Crystal record: Sc2VAsO8 (Amm2)

Sc2VAsO8 was built from ScVO4 (Cmcm) by replacing 50% of the V by Nb in an ordered pattern, then replacing Nb by As.

Method
We optimised the atoms and lattice with plane-wave r2SCAN in VASP, keeping the symmetry. We then ran the hybrid HSE06 (VASP) and RPA@r2SCAN (VASP) on the result. For comparison we relaxed it with PBEsol (GPAW).

Computing times, on virtual CPUs of a shared Intel Xeon server
Method | k-points | One run
r2SCAN (VASP) | 6×6×4 | not given
r2SCAN (GPAW) | 6×6×4 | 19 min on 8 CPUs
PBEsol (GPAW) | 6×6×4 | 4.2 min on 6 CPUs
HSE06 (VASP) | 3×3×2 | not given
RPA@r2SCAN (VASP) | n/a | not given
HSE06+BSE (VASP) | 5×5×4 | not given
One run is the wall time to compute the 12-atom cell from scratch, at fixed geometry with those k-points, plus any analysis of its bands, orbitals and charges, which differs between methods. The time of a method with +BSE in its name includes its semilocal bands and screening, but not the run whose gap it borrows. The RPA's time for a cell covers about twenty starts of its program, on the primitive cell and several k-meshes, which count as one run.

The RPA's numerical error is about 5 meV per atom in a crystal with a clear gap and 15 in one without, or at times three times that, so it doesn't resolve smaller differences.

Structure
Orthorhombic, Amm2 (No. 38), with a = 6.622 Å, b = 5.629 Å, c = 8.353 Å
O 4c (0.211, 0, 0.755), 4c (0.294, 0, 0.245), 4d (0, 0.249, 0.026), 4e (1/2, 0.262, 0.476)
Sc 4c (0.253, 0, 0.997)
As 2a (0, 0, 0.644)
V 2b (1/2, 0, 0.359)

Sc has 6 O at 2.04 to 2.20 Å; V has 4 O at 1.67 to 1.77 Å; As has 4 O at 1.67 to 1.73 Å.

Properties
Property | Method and value
Band gap (eV) | r2SCAN gives 3.54, HSE06 gives 4.79, PBEsol gives 3.13
Formation energy (eV/atom) | r2SCAN gives −2.809, PBEsol gives −2.570, RPA@r2SCAN gives −2.766
Volume per atom (Å³) | r2SCAN gives 12.97, PBEsol gives 12.86
Harmonic-mean electron mass (m_e) | PBEsol gives 1.838

In r2SCAN the gap is nearly direct; the valence edge is mainly O p; the conduction edge is mainly V d. Excitons were added by the Bethe-Salpeter equation (HSE06+BSE, in VASP), on PBEsol bands moved rigidly to the gap of HSE06. In tests, such excitons' binding energies lay up to 35% above those of published calculations. The ions are held still. In a polar crystal their screening weakens the real binding, at times severalfold if it is well under 1 eV. The equation's k-mesh and limited bands can put its refractive index 5% off, or 10% near the absorption edge. HSE06's gap is often 1 to 3 eV too narrow in a wide-gap crystal, and about 1 eV in a thin film, which puts the excitons too low by as much, and an index up to 15% too high. In HSE06+BSE, the lowest direct exciton's binding energy is 1.21 eV, the lowest bright exciton's energy is 3.67 eV and the mean refractive index at 589 nm is 2.08. The binding energy counts from the smallest direct gap, and that exciton is dark or weak.

Stability
At 0 K, the machine-learned potential SevenNet-0 finds no imaginary vibration in a supercell of 48 atoms.